Trigonal In2GaAlSe6 from first principles

In2GaAlSe6 was derived from In2GaAlO6 (R3; itself made from In2O3 by substitution) by replacing O by Se.

VASP relaxed the cell in PBEsol, with PBE PAW potentials (Al, Ga_d, Se, In_d), a 520 eV cutoff, Gaussian smearing of 0.1 eV. That geometry also served for r2SCAN+rVV10 (VASP). A copy was also relaxed with the machine-learned potential SevenNet-l3i5.

Computing times, on virtual CPUs of a shared server
Method | k-points | One run
PBEsol (VASP) | 6×6×6 | 3.3 min on 2 CPUs
r2SCAN+rVV10 (VASP) | 6×6×6 | 6.1 min on 4 CPUs
SevenNet-l3i5 | n/a | under 1 s on 1 CPU
One run is the wall time to compute the 10-atom cell from scratch, at fixed geometry with those k-points, plus any analysis of its bands, orbitals and charges, which differs between methods.

The density of states is a broadened average over interpolated bands, and can be 20% or more from the value at the Fermi level itself. The orbitals' densities at the program's own Fermi level add up to more than the PBEsol density of states. Two such values in three are over 10% too low, and some by half.

{"space_group": "R3 (No. 146, hexagonal axes)", "abc_angstrom": [6.654, 6.654, 18.054], "angles": [90, 90, 120], "sites": [["Se", "9b", 0.3605, 0.3136, 0.0869], ["Se", "9b", 0.3133, 0.0249, 0.2473], ["Al", "3a", 0, 0, 0.8452], ["Ga", "3a", 0, 0, 0.1536], ["In", "3a", 0, 0, 0.638], ["In", "3a", 0, 0, 0.3606]]}

Band gap (eV): PBEsol gives 0.00, r2SCAN+rVV10 gives 0.22
Formation energy (eV/atom): PBEsol gives −0.538, SevenNet-l3i5 gives −0.500
Volume per atom (Å³): PBEsol gives 23.08, SevenNet-l3i5 gives 24.22
Bulk modulus (GPa): SevenNet-l3i5 gives 60
Density of states at E_F (states/eV per atom): PBEsol gives 0.01

It has no band gap in PBEsol.

At 0 K, SevenNet-l3i5 finds no imaginary vibration in a supercell of 80 atoms.